Relaxed structures: Ge5SSeTe3

Biaxial strain was applied to Ge5SSeTe3 in the (001) plane. Positive strain is tensile. Indices refer to the conventional cell of the ordered crystal (Cm). The atoms and the rest of the lattice relaxed, so that the only stress is the imposed one.

Ge5SSeTe3 (Cm), relaxed in HSE06 (our DFT code):
{"group": "Cm", "cell": {"a": 7.599, "b": 4.06, "c": 16.588, "beta": 95.84}, "sites": [["Ge", "2a", 0.0122, 0, 0.0032], ["Ge", "2a", 0.1157, 0.5, 0.7901], ["Ge", "2a", 0.2148, 0, 0.616], ["Ge", "2a", 0.3108, 0.5, 0.4042], ["Ge", "2a", 0.4107, 0, 0.1917], ["S", "2a", 0.3431, 0.5, 0.6951], ["Se", "2a", 0.1525, 0.5, 0.0908], ["Te", "2a", 0.0633, 0, 0.2924], ["Te", "2a", 0.2643, 0, 0.8915], ["Te", "2a", 0.4657, 0, 0.5041]]}

Ge5SSeTe3 (Cm), relaxed in r2SCAN (our DFT code):
{"group": "Cm", "cell": {"a": 7.733, "b": 4.068, "c": 16.571, "beta": 95.45}, "sites": [["Ge", "2a", 0.014, 0, 0.0031], ["Ge", "2a", 0.118, 0.5, 0.7905], ["Ge", "2a", 0.2159, 0, 0.616], ["Ge", "2a", 0.3137, 0.5, 0.4046], ["Ge", "2a", 0.4138, 0, 0.1921], ["S", "2a", 0.3392, 0.5, 0.6946], ["Se", "2a", 0.1492, 0.5, 0.0903], ["Te", "2a", 0.0622, 0, 0.2922], ["Te", "2a", 0.263, 0, 0.8913], ["Te", "2a", 0.4641, 0, 0.5042]]}

Ge5SSeTe3 (Cm), relaxed in optB86b-vdW (VASP):
{"group": "Cm", "cell": {"a": 7.389, "b": 4.103, "c": 16.761, "beta": 97.07}, "sites": [["Ge", "2a", 0.0059, 0, 0.0023], ["Ge", "2a", 0.1077, 0.5, 0.7882], ["Ge", "2a", 0.2114, 0, 0.6163], ["Ge", "2a", 0.3036, 0.5, 0.4033], ["Ge", "2a", 0.4021, 0, 0.1899], ["S", "2a", 0.3546, 0.5, 0.697], ["Se", "2a", 0.1604, 0.5, 0.0918], ["Te", "2a", 0.0674, 0, 0.2928], ["Te", "2a", 0.2679, 0, 0.8917], ["Te", "2a", 0.472, 0, 0.5055]]}

Ge5SSeTe3 (Cm), relaxed in r2SCAN+SOC (our DFT code):
{"group": "Cm", "cell": {"a": 7.747, "b": 4.067, "c": 16.568, "beta": 95.4}, "sites": [["Ge", "2a", 0.0142, 0, 0.0031], ["Ge", "2a", 0.1181, 0.5, 0.7905], ["Ge", "2a", 0.2161, 0, 0.6162], ["Ge", "2a", 0.3138, 0.5, 0.4046], ["Ge", "2a", 0.4141, 0, 0.192], ["S", "2a", 0.3389, 0.5, 0.6946], ["Se", "2a", 0.1491, 0.5, 0.0903], ["Te", "2a", 0.062, 0, 0.2922], ["Te", "2a", 0.2628, 0, 0.8913], ["Te", "2a", 0.4638, 0, 0.5043]]}

Ge5SSeTe3 (Cm), relaxed in r2SCAN-L (VASP):
{"group": "Cm", "cell": {"a": 7.917, "b": 4.07, "c": 16.582, "beta": 94.85}, "sites": [["Ge", "2a", 0.0183, 0, 0.0034], ["Ge", "2a", 0.1192, 0.5, 0.79], ["Ge", "2a", 0.2178, 0, 0.6173], ["Ge", "2a", 0.3127, 0.5, 0.4047], ["Ge", "2a", 0.4157, 0, 0.1914], ["S", "2a", 0.3395, 0.5, 0.695], ["Se", "2a", 0.1504, 0.5, 0.0904], ["Te", "2a", 0.0582, 0, 0.292], ["Te", "2a", 0.2614, 0, 0.8906], ["Te", "2a", 0.46, 0, 0.5042]]}

Ge5SSeTe3 (Cm), relaxed in HISS+SOC (our DFT code):
{"group": "Cm", "cell": {"a": 7.81, "b": 4.034, "c": 16.468, "beta": 94.73}, "sites": [["Ge", "2a", 0.0157, 0, 0.0036], ["Ge", "2a", 0.1194, 0.5, 0.7908], ["Ge", "2a", 0.2171, 0, 0.6164], ["Ge", "2a", 0.3157, 0.5, 0.405], ["Ge", "2a", 0.4157, 0, 0.1923], ["S", "2a", 0.3375, 0.5, 0.6943], ["Se", "2a", 0.1482, 0.5, 0.09], ["Te", "2a", 0.0605, 0, 0.2919], ["Te", "2a", 0.2613, 0, 0.8909], ["Te", "2a", 0.4619, 0, 0.5038]]}

Ge5SSeTe3 (Cm), relaxed in LDA (CP2K):
{"group": "Cm", "cell": {"a": 7.235, "b": 4.025, "c": 16.398, "beta": 97.14}, "sites": [["Ge", "2a", 0.0061, 0, 0.0023], ["Ge", "2a", 0.1074, 0.5, 0.7876], ["Ge", "2a", 0.2119, 0, 0.6171], ["Ge", "2a", 0.3043, 0.5, 0.4035], ["Ge", "2a", 0.4025, 0, 0.1892], ["S", "2a", 0.3544, 0.5, 0.6974], ["Se", "2a", 0.1599, 0.5, 0.0917], ["Te", "2a", 0.0672, 0, 0.2926], ["Te", "2a", 0.2673, 0, 0.8914], ["Te", "2a", 0.472, 0, 0.5063]]}

Ge5SSeTe3 (Cm), -2% biaxial strain in the (001) plane, relaxed in HSE06 (our DFT code):
{"group": "Cm", "cell": {"a": 7.448, "b": 3.978, "c": 16.857, "beta": 95.39}, "sites": [["Ge", "2a", 0.01, 0, 0.0038], ["Ge", "2a", 0.1126, 0.5, 0.791], ["Ge", "2a", 0.2133, 0, 0.6164], ["Ge", "2a", 0.309, 0.5, 0.4051], ["Ge", "2a", 0.4075, 0, 0.1926], ["S", "2a", 0.3465, 0.5, 0.6943], ["Se", "2a", 0.1549, 0.5, 0.0901], ["Te", "2a", 0.065, 0, 0.2916], ["Te", "2a", 0.2659, 0, 0.8907], ["Te", "2a", 0.4681, 0, 0.5034]]}

Ge5SSeTe3 (Cm), -2% biaxial strain in the (001) plane, relaxed in PBEsol (our DFT code):
{"group": "Cm", "cell": {"a": 7.083, "b": 3.967, "c": 16.797, "beta": 96.82}, "sites": [["Ge", "2a", 0.0015, 0, 0.0031], ["Ge", "2a", 0.1013, 0.5, 0.789], ["Ge", "2a", 0.2079, 0, 0.6176], ["Ge", "2a", 0.3001, 0.5, 0.4046], ["Ge", "2a", 0.3968, 0, 0.191], ["S", "2a", 0.3613, 0.5, 0.6959], ["Se", "2a", 0.1654, 0.5, 0.0906], ["Te", "2a", 0.0713, 0, 0.2918], ["Te", "2a", 0.2714, 0, 0.8904], ["Te", "2a", 0.476, 0, 0.5051]]}

Ge5SSeTe3 (Cm), -2% biaxial strain in the (001) plane, relaxed in r2SCAN (our DFT code):
{"group": "Cm", "cell": {"a": 7.582, "b": 3.985, "c": 16.848, "beta": 94.93}, "sites": [["Ge", "2a", 0.0119, 0, 0.0037], ["Ge", "2a", 0.1152, 0.5, 0.7916], ["Ge", "2a", 0.2147, 0, 0.6163], ["Ge", "2a", 0.312, 0.5, 0.4055], ["Ge", "2a", 0.411, 0, 0.1931], ["S", "2a", 0.3418, 0.5, 0.6938], ["Se", "2a", 0.1514, 0.5, 0.0895], ["Te", "2a", 0.064, 0, 0.2915], ["Te", "2a", 0.2646, 0, 0.8906], ["Te", "2a", 0.4664, 0, 0.5034]]}

Ge5SSeTe3 (Cm), -2% biaxial strain in the (001) plane, relaxed in r2SCAN+SOC (our DFT code):
{"group": "Cm", "cell": {"a": 7.593, "b": 3.986, "c": 16.846, "beta": 94.87}, "sites": [["Ge", "2a", 0.0121, 0, 0.0038], ["Ge", "2a", 0.1155, 0.5, 0.7915], ["Ge", "2a", 0.2146, 0, 0.6164], ["Ge", "2a", 0.3122, 0.5, 0.4055], ["Ge", "2a", 0.4114, 0, 0.1931], ["S", "2a", 0.3415, 0.5, 0.6938], ["Se", "2a", 0.1512, 0.5, 0.0895], ["Te", "2a", 0.0639, 0, 0.2915], ["Te", "2a", 0.2645, 0, 0.8906], ["Te", "2a", 0.4662, 0, 0.5034]]}

Ge5SSeTe3 (Cm), -2% biaxial strain in the (001) plane, relaxed in HISS+SOC (our DFT code):
{"group": "Cm", "cell": {"a": 7.658, "b": 3.953, "c": 16.754, "beta": 94.29}, "sites": [["Ge", "2a", 0.0135, 0, 0.0041], ["Ge", "2a", 0.1168, 0.5, 0.7918], ["Ge", "2a", 0.216, 0, 0.6165], ["Ge", "2a", 0.3145, 0.5, 0.4057], ["Ge", "2a", 0.4131, 0, 0.1933], ["S", "2a", 0.3399, 0.5, 0.6936], ["Se", "2a", 0.1499, 0.5, 0.0894], ["Te", "2a", 0.0623, 0, 0.2912], ["Te", "2a", 0.2626, 0, 0.8903], ["Te", "2a", 0.4644, 0, 0.503]]}

Ge5SSeTe3 (Cm), -2% biaxial strain in the (001) plane, relaxed in LDA (CP2K):
{"group": "Cm", "cell": {"a": 7.089, "b": 3.945, "c": 16.668, "beta": 96.67}, "sites": [["Ge", "2a", 0.0036, 0, 0.0032], ["Ge", "2a", 0.1036, 0.5, 0.7889], ["Ge", "2a", 0.2099, 0, 0.6178], ["Ge", "2a", 0.3023, 0.5, 0.4047], ["Ge", "2a", 0.3993, 0, 0.1906], ["S", "2a", 0.3584, 0.5, 0.6961], ["Se", "2a", 0.163, 0.5, 0.0906], ["Te", "2a", 0.0693, 0, 0.2915], ["Te", "2a", 0.2693, 0, 0.8903], ["Te", "2a", 0.4742, 0, 0.5053]]}

Ge5SSeTe3 (Cm), -1% biaxial strain in the (001) plane, relaxed in HSE06 (our DFT code) (doubtful: two programs disagree under PBEsol):
{"group": "Cm", "cell": {"a": 7.523, "b": 4.019, "c": 16.718, "beta": 95.65}, "sites": [["Ge", "2a", 0.0111, 0, 0.0034], ["Ge", "2a", 0.1141, 0.5, 0.7904], ["Ge", "2a", 0.2142, 0, 0.6161], ["Ge", "2a", 0.31, 0.5, 0.4045], ["Ge", "2a", 0.4091, 0, 0.192], ["S", "2a", 0.3446, 0.5, 0.6949], ["Se", "2a", 0.1537, 0.5, 0.0906], ["Te", "2a", 0.0641, 0, 0.2921], ["Te", "2a", 0.265, 0, 0.8912], ["Te", "2a", 0.4669, 0, 0.5038]]}

Ge5SSeTe3 (Cm), -1% biaxial strain in the (001) plane, relaxed in PBEsol (our DFT code) (doubtful: two programs disagree under PBEsol):
{"group": "Cm", "cell": {"a": 7.156, "b": 4.008, "c": 16.647, "beta": 97.13}, "sites": [["Ge", "2a", 0.0031, 0, 0.0022], ["Ge", "2a", 0.1041, 0.5, 0.7879], ["Ge", "2a", 0.2092, 0, 0.6168], ["Ge", "2a", 0.3014, 0.5, 0.4035], ["Ge", "2a", 0.3988, 0, 0.1898], ["S", "2a", 0.3586, 0.5, 0.6971], ["Se", "2a", 0.1633, 0.5, 0.0917], ["Te", "2a", 0.0698, 0, 0.2927], ["Te", "2a", 0.2701, 0, 0.8914], ["Te", "2a", 0.4747, 0, 0.5059]]}

Ge5SSeTe3 (Cm), -1% biaxial strain in the (001) plane, relaxed in r2SCAN (our DFT code) (doubtful: two programs disagree under PBEsol):
{"group": "Cm", "cell": {"a": 7.659, "b": 4.026, "c": 16.701, "beta": 95.22}, "sites": [["Ge", "2a", 0.013, 0, 0.0033], ["Ge", "2a", 0.1167, 0.5, 0.7909], ["Ge", "2a", 0.2154, 0, 0.6161], ["Ge", "2a", 0.3129, 0.5, 0.4049], ["Ge", "2a", 0.4125, 0, 0.1925], ["S", "2a", 0.3403, 0.5, 0.6944], ["Se", "2a", 0.1503, 0.5, 0.0901], ["Te", "2a", 0.063, 0, 0.2919], ["Te", "2a", 0.2638, 0, 0.8911], ["Te", "2a", 0.4652, 0, 0.5039]]}

Ge5SSeTe3 (Cm), -1% biaxial strain in the (001) plane, relaxed in r2SCAN+SOC (our DFT code):
{"group": "Cm", "cell": {"a": 7.671, "b": 4.026, "c": 16.703, "beta": 95.16}, "sites": [["Ge", "2a", 0.0131, 0, 0.0033], ["Ge", "2a", 0.1168, 0.5, 0.7909], ["Ge", "2a", 0.2154, 0, 0.6161], ["Ge", "2a", 0.3131, 0.5, 0.4049], ["Ge", "2a", 0.4128, 0, 0.1924], ["S", "2a", 0.3401, 0.5, 0.6944], ["Se", "2a", 0.15, 0.5, 0.09], ["Te", "2a", 0.0629, 0, 0.2919], ["Te", "2a", 0.2636, 0, 0.891], ["Te", "2a", 0.4651, 0, 0.5039]]}

Ge5SSeTe3 (Cm), -1% biaxial strain in the (001) plane, relaxed in HISS+SOC (our DFT code):
{"group": "Cm", "cell": {"a": 7.736, "b": 3.993, "c": 16.602, "beta": 94.5}, "sites": [["Ge", "2a", 0.0145, 0, 0.0038], ["Ge", "2a", 0.1181, 0.5, 0.7912], ["Ge", "2a", 0.2163, 0, 0.6165], ["Ge", "2a", 0.3151, 0.5, 0.4054], ["Ge", "2a", 0.4144, 0, 0.1928], ["S", "2a", 0.3387, 0.5, 0.694], ["Se", "2a", 0.1491, 0.5, 0.0897], ["Te", "2a", 0.0615, 0, 0.2916], ["Te", "2a", 0.2621, 0, 0.8906], ["Te", "2a", 0.4632, 0, 0.5035]]}

Ge5SSeTe3 (Cm), -1% biaxial strain in the (001) plane, relaxed in LDA (CP2K):
{"group": "Cm", "cell": {"a": 7.161, "b": 3.986, "c": 16.525, "beta": 96.95}, "sites": [["Ge", "2a", 0.005, 0, 0.0026], ["Ge", "2a", 0.1057, 0.5, 0.7881], ["Ge", "2a", 0.2109, 0, 0.6173], ["Ge", "2a", 0.3034, 0.5, 0.4039], ["Ge", "2a", 0.401, 0, 0.1897], ["S", "2a", 0.3562, 0.5, 0.697], ["Se", "2a", 0.1614, 0.5, 0.0913], ["Te", "2a", 0.0682, 0, 0.2922], ["Te", "2a", 0.2683, 0, 0.891], ["Te", "2a", 0.4731, 0, 0.5059]]}

Ge5SSeTe3 (Cm), +1% biaxial strain in the (001) plane, relaxed in HSE06 (our DFT code):
{"group": "Cm", "cell": {"a": 7.675, "b": 4.1, "c": 16.462, "beta": 96.02}, "sites": [["Ge", "2a", 0.0133, 0, 0.0031], ["Ge", "2a", 0.1169, 0.5, 0.7898], ["Ge", "2a", 0.2154, 0, 0.616], ["Ge", "2a", 0.3117, 0.5, 0.404], ["Ge", "2a", 0.4122, 0, 0.1913], ["S", "2a", 0.3417, 0.5, 0.6953], ["Se", "2a", 0.1515, 0.5, 0.091], ["Te", "2a", 0.0624, 0, 0.2926], ["Te", "2a", 0.2635, 0, 0.8917], ["Te", "2a", 0.4645, 0, 0.5044]]}

Ge5SSeTe3 (Cm), +1% biaxial strain in the (001) plane, relaxed in PBEsol (our DFT code):
{"group": "Cm", "cell": {"a": 7.3, "b": 4.089, "c": 16.397, "beta": 97.52}, "sites": [["Ge", "2a", 0.0055, 0, 0.0018], ["Ge", "2a", 0.1076, 0.5, 0.7872], ["Ge", "2a", 0.2115, 0, 0.6166], ["Ge", "2a", 0.3034, 0.5, 0.403], ["Ge", "2a", 0.4019, 0, 0.1892], ["S", "2a", 0.3547, 0.5, 0.6976], ["Se", "2a", 0.1602, 0.5, 0.0922], ["Te", "2a", 0.0677, 0, 0.2932], ["Te", "2a", 0.268, 0, 0.8919], ["Te", "2a", 0.4725, 0, 0.5063]]}

Ge5SSeTe3 (Cm), +1% biaxial strain in the (001) plane, relaxed in r2SCAN (our DFT code):
{"group": "Cm", "cell": {"a": 7.813, "b": 4.107, "c": 16.44, "beta": 95.66}, "sites": [["Ge", "2a", 0.015, 0, 0.0029], ["Ge", "2a", 0.1192, 0.5, 0.7901], ["Ge", "2a", 0.2169, 0, 0.6161], ["Ge", "2a", 0.3145, 0.5, 0.4044], ["Ge", "2a", 0.4152, 0, 0.1917], ["S", "2a", 0.338, 0.5, 0.6948], ["Se", "2a", 0.1482, 0.5, 0.0905], ["Te", "2a", 0.0612, 0, 0.2924], ["Te", "2a", 0.262, 0, 0.8915], ["Te", "2a", 0.4628, 0, 0.5046]]}

Ge5SSeTe3 (Cm), +1% biaxial strain in the (001) plane, relaxed in r2SCAN+SOC (our DFT code):
{"group": "Cm", "cell": {"a": 7.825, "b": 4.108, "c": 16.437, "beta": 95.61}, "sites": [["Ge", "2a", 0.0151, 0, 0.003], ["Ge", "2a", 0.1192, 0.5, 0.7901], ["Ge", "2a", 0.2168, 0, 0.6162], ["Ge", "2a", 0.3149, 0.5, 0.4044], ["Ge", "2a", 0.4157, 0, 0.1916], ["S", "2a", 0.3378, 0.5, 0.6948], ["Se", "2a", 0.148, 0.5, 0.0904], ["Te", "2a", 0.0611, 0, 0.2924], ["Te", "2a", 0.2619, 0, 0.8915], ["Te", "2a", 0.4626, 0, 0.5046]]}

Ge5SSeTe3 (Cm), +1% biaxial strain in the (001) plane, relaxed in HISS+SOC (our DFT code):
{"group": "Cm", "cell": {"a": 7.892, "b": 4.074, "c": 16.332, "beta": 94.89}, "sites": [["Ge", "2a", 0.0165, 0, 0.0035], ["Ge", "2a", 0.1206, 0.5, 0.7905], ["Ge", "2a", 0.218, 0, 0.6165], ["Ge", "2a", 0.3165, 0.5, 0.4048], ["Ge", "2a", 0.4168, 0, 0.192], ["S", "2a", 0.3363, 0.5, 0.6944], ["Se", "2a", 0.1472, 0.5, 0.0901], ["Te", "2a", 0.0598, 0, 0.2921], ["Te", "2a", 0.2605, 0, 0.8911], ["Te", "2a", 0.4608, 0, 0.5041]]}

Ge5SSeTe3 (Cm), +1% biaxial strain in the (001) plane, relaxed in LDA (CP2K):
{"group": "Cm", "cell": {"a": 7.305, "b": 4.066, "c": 16.276, "beta": 97.35}, "sites": [["Ge", "2a", 0.0072, 0, 0.0021], ["Ge", "2a", 0.1089, 0.5, 0.7872], ["Ge", "2a", 0.2129, 0, 0.6171], ["Ge", "2a", 0.3052, 0.5, 0.4032], ["Ge", "2a", 0.4039, 0, 0.1889], ["S", "2a", 0.3528, 0.5, 0.6976], ["Se", "2a", 0.1585, 0.5, 0.0919], ["Te", "2a", 0.0662, 0, 0.2928], ["Te", "2a", 0.2664, 0, 0.8916], ["Te", "2a", 0.471, 0, 0.5065]]}

Ge5SSeTe3 (Cm), +2% biaxial strain in the (001) plane, relaxed in HSE06 (our DFT code):
{"group": "Cm", "cell": {"a": 7.751, "b": 4.14, "c": 16.34, "beta": 96.17}, "sites": [["Ge", "2a", 0.0143, 0, 0.003], ["Ge", "2a", 0.1179, 0.5, 0.7895], ["Ge", "2a", 0.2161, 0, 0.6161], ["Ge", "2a", 0.3126, 0.5, 0.4038], ["Ge", "2a", 0.414, 0, 0.1911], ["S", "2a", 0.3404, 0.5, 0.6953], ["Se", "2a", 0.1505, 0.5, 0.0911], ["Te", "2a", 0.0615, 0, 0.2928], ["Te", "2a", 0.2626, 0, 0.8918], ["Te", "2a", 0.4632, 0, 0.5046]]}

Ge5SSeTe3 (Cm), +2% biaxial strain in the (001) plane, relaxed in PBEsol (our DFT code):
{"group": "Cm", "cell": {"a": 7.373, "b": 4.129, "c": 16.28, "beta": 97.72}, "sites": [["Ge", "2a", 0.0066, 0, 0.0017], ["Ge", "2a", 0.1092, 0.5, 0.7869], ["Ge", "2a", 0.2127, 0, 0.6166], ["Ge", "2a", 0.3043, 0.5, 0.4028], ["Ge", "2a", 0.4033, 0, 0.1889], ["S", "2a", 0.353, 0.5, 0.6977], ["Se", "2a", 0.1588, 0.5, 0.0923], ["Te", "2a", 0.0667, 0, 0.2934], ["Te", "2a", 0.267, 0, 0.8921], ["Te", "2a", 0.4715, 0, 0.5065]]}

Ge5SSeTe3 (Cm), +2% biaxial strain in the (001) plane, relaxed in r2SCAN (our DFT code):
{"group": "Cm", "cell": {"a": 7.89, "b": 4.148, "c": 16.312, "beta": 95.83}, "sites": [["Ge", "2a", 0.016, 0, 0.0028], ["Ge", "2a", 0.1203, 0.5, 0.7898], ["Ge", "2a", 0.2176, 0, 0.6162], ["Ge", "2a", 0.3154, 0.5, 0.4042], ["Ge", "2a", 0.4166, 0, 0.1914], ["S", "2a", 0.3369, 0.5, 0.695], ["Se", "2a", 0.1473, 0.5, 0.0905], ["Te", "2a", 0.0603, 0, 0.2926], ["Te", "2a", 0.2611, 0, 0.8917], ["Te", "2a", 0.4615, 0, 0.5048]]}

Ge5SSeTe3 (Cm), +2% biaxial strain in the (001) plane, relaxed in optB86b-vdW (VASP):
{"group": "Cm", "cell": {"a": 7.537, "b": 4.185, "c": 16.501, "beta": 97.46}, "sites": [["Ge", "2a", 0.0081, 0, 0.0021], ["Ge", "2a", 0.1107, 0.5, 0.7876], ["Ge", "2a", 0.2135, 0, 0.6163], ["Ge", "2a", 0.3056, 0.5, 0.4029], ["Ge", "2a", 0.4051, 0, 0.1893], ["S", "2a", 0.3513, 0.5, 0.6973], ["Se", "2a", 0.1576, 0.5, 0.0922], ["Te", "2a", 0.0653, 0, 0.2933], ["Te", "2a", 0.2659, 0, 0.8921], ["Te", "2a", 0.4698, 0, 0.5059]]}

Ge5SSeTe3 (Cm), +2% biaxial strain in the (001) plane, relaxed in r2SCAN+SOC (our DFT code):
{"group": "Cm", "cell": {"a": 7.902, "b": 4.148, "c": 16.309, "beta": 95.79}, "sites": [["Ge", "2a", 0.0162, 0, 0.0029], ["Ge", "2a", 0.1205, 0.5, 0.7898], ["Ge", "2a", 0.2177, 0, 0.6164], ["Ge", "2a", 0.3155, 0.5, 0.4042], ["Ge", "2a", 0.4168, 0, 0.1913], ["S", "2a", 0.3367, 0.5, 0.6949], ["Se", "2a", 0.1471, 0.5, 0.0905], ["Te", "2a", 0.0602, 0, 0.2926], ["Te", "2a", 0.2609, 0, 0.8916], ["Te", "2a", 0.4613, 0, 0.5048]]}

Ge5SSeTe3 (Cm), +2% biaxial strain in the (001) plane, relaxed in r2SCAN-L (VASP):
{"group": "Cm", "cell": {"a": 8.087, "b": 4.151, "c": 16.227, "beta": 95.25}, "sites": [["Ge", "2a", 0.0163, 0, 0.0038], ["Ge", "2a", 0.1206, 0.5, 0.7889], ["Ge", "2a", 0.221, 0, 0.6171], ["Ge", "2a", 0.3176, 0.5, 0.405], ["Ge", "2a", 0.4169, 0, 0.1908], ["S", "2a", 0.338, 0.5, 0.6952], ["Se", "2a", 0.1469, 0.5, 0.0904], ["Te", "2a", 0.0575, 0, 0.292], ["Te", "2a", 0.2571, 0, 0.8911], ["Te", "2a", 0.4609, 0, 0.5049]]}

Ge5SSeTe3 (Cm), +2% biaxial strain in the (001) plane, relaxed in HISS+SOC (our DFT code):
{"group": "Cm", "cell": {"a": 7.97, "b": 4.114, "c": 16.195, "beta": 95.06}, "sites": [["Ge", "2a", 0.0176, 0, 0.0034], ["Ge", "2a", 0.1219, 0.5, 0.7901], ["Ge", "2a", 0.2185, 0, 0.6167], ["Ge", "2a", 0.317, 0.5, 0.4046], ["Ge", "2a", 0.418, 0, 0.1916], ["S", "2a", 0.3353, 0.5, 0.6946], ["Se", "2a", 0.1465, 0.5, 0.0902], ["Te", "2a", 0.0589, 0, 0.2922], ["Te", "2a", 0.2597, 0, 0.8912], ["Te", "2a", 0.4596, 0, 0.5044]]}

Ge5SSeTe3 (Cm), +2% biaxial strain in the (001) plane, relaxed in LDA (CP2K):
{"group": "Cm", "cell": {"a": 7.378, "b": 4.107, "c": 16.157, "beta": 97.52}, "sites": [["Ge", "2a", 0.0082, 0, 0.0021], ["Ge", "2a", 0.1104, 0.5, 0.7869], ["Ge", "2a", 0.214, 0, 0.6172], ["Ge", "2a", 0.3061, 0.5, 0.4031], ["Ge", "2a", 0.4053, 0, 0.1886], ["S", "2a", 0.3513, 0.5, 0.6977], ["Se", "2a", 0.1572, 0.5, 0.092], ["Te", "2a", 0.0652, 0, 0.293], ["Te", "2a", 0.2653, 0, 0.8917], ["Te", "2a", 0.47, 0, 0.5067]]}

Ge5SSeTe3 (Cm), +2% biaxial strain in the (001) plane, other dimensions held, relaxed in HSE06 (our DFT code):
{"group": "Cm", "cell": {"a": 7.751, "b": 4.14, "c": 16.592, "beta": 95.97}, "sites": [["Ge", "2a", 0.0149, 0, 0.0032], ["Ge", "2a", 0.119, 0.5, 0.7903], ["Ge", "2a", 0.216, 0, 0.6158], ["Ge", "2a", 0.3133, 0.5, 0.4039], ["Ge", "2a", 0.4148, 0, 0.1917], ["S", "2a", 0.3387, 0.5, 0.6949], ["Se", "2a", 0.1497, 0.5, 0.0908], ["Te", "2a", 0.0614, 0, 0.2926], ["Te", "2a", 0.2628, 0, 0.8917], ["Te", "2a", 0.4625, 0, 0.504]]}

Ge5SSeTe3 (Cm), +2% biaxial strain in the (001) plane, other dimensions held, relaxed in PBEsol (our DFT code):
{"group": "Cm", "cell": {"a": 7.373, "b": 4.129, "c": 16.526, "beta": 97.48}, "sites": [["Ge", "2a", 0.0075, 0, 0.0021], ["Ge", "2a", 0.1106, 0.5, 0.7877], ["Ge", "2a", 0.2125, 0, 0.6163], ["Ge", "2a", 0.3049, 0.5, 0.403], ["Ge", "2a", 0.4045, 0, 0.1896], ["S", "2a", 0.3515, 0.5, 0.6972], ["Se", "2a", 0.158, 0.5, 0.0921], ["Te", "2a", 0.0662, 0, 0.2932], ["Te", "2a", 0.2669, 0, 0.892], ["Te", "2a", 0.4704, 0, 0.5058]]}

Ge5SSeTe3 (Cm), +2% biaxial strain in the (001) plane, other dimensions held, relaxed in r2SCAN (our DFT code):
{"group": "Cm", "cell": {"a": 7.891, "b": 4.148, "c": 16.573, "beta": 95.59}, "sites": [["Ge", "2a", 0.0166, 0, 0.0031], ["Ge", "2a", 0.1213, 0.5, 0.7906], ["Ge", "2a", 0.2174, 0, 0.616], ["Ge", "2a", 0.3162, 0.5, 0.4044], ["Ge", "2a", 0.4176, 0, 0.192], ["S", "2a", 0.3354, 0.5, 0.6945], ["Se", "2a", 0.1465, 0.5, 0.0902], ["Te", "2a", 0.0602, 0, 0.2924], ["Te", "2a", 0.2611, 0, 0.8915], ["Te", "2a", 0.4607, 0, 0.5042]]}

Ge5SSeTe3 (Cm), +2% biaxial strain in the (001) plane, other dimensions held, relaxed in r2SCAN+SOC (our DFT code):
{"group": "Cm", "cell": {"a": 7.903, "b": 4.148, "c": 16.571, "beta": 95.55}, "sites": [["Ge", "2a", 0.0168, 0, 0.0031], ["Ge", "2a", 0.1214, 0.5, 0.7905], ["Ge", "2a", 0.2175, 0, 0.6162], ["Ge", "2a", 0.3163, 0.5, 0.4045], ["Ge", "2a", 0.4178, 0, 0.192], ["S", "2a", 0.3353, 0.5, 0.6945], ["Se", "2a", 0.1464, 0.5, 0.0902], ["Te", "2a", 0.0601, 0, 0.2923], ["Te", "2a", 0.261, 0, 0.8914], ["Te", "2a", 0.4606, 0, 0.5043]]}

Ge5SSeTe3 (Cm), +2% biaxial strain in the (001) plane, other dimensions held, relaxed in HISS+SOC (our DFT code):
{"group": "Cm", "cell": {"a": 7.97, "b": 4.114, "c": 16.47, "beta": 94.88}, "sites": [["Ge", "2a", 0.0182, 0, 0.0036], ["Ge", "2a", 0.1227, 0.5, 0.7909], ["Ge", "2a", 0.2183, 0, 0.6164], ["Ge", "2a", 0.3177, 0.5, 0.4048], ["Ge", "2a", 0.4189, 0, 0.1922], ["S", "2a", 0.3339, 0.5, 0.6942], ["Se", "2a", 0.1457, 0.5, 0.09], ["Te", "2a", 0.0588, 0, 0.292], ["Te", "2a", 0.2598, 0, 0.8911], ["Te", "2a", 0.4589, 0, 0.5038]]}

Ge5SSeTe3 (Cm), +2% biaxial strain in the (001) plane, other dimensions held, relaxed in LDA (CP2K):
{"group": "Cm", "cell": {"a": 7.378, "b": 4.107, "c": 16.408, "beta": 97.3}, "sites": [["Ge", "2a", 0.009, 0, 0.0023], ["Ge", "2a", 0.1114, 0.5, 0.7876], ["Ge", "2a", 0.2139, 0, 0.6169], ["Ge", "2a", 0.3066, 0.5, 0.4033], ["Ge", "2a", 0.4063, 0, 0.1892], ["S", "2a", 0.3501, 0.5, 0.6973], ["Se", "2a", 0.1567, 0.5, 0.0918], ["Te", "2a", 0.0648, 0, 0.2928], ["Te", "2a", 0.2653, 0, 0.8916], ["Te", "2a", 0.4691, 0, 0.5061]]}
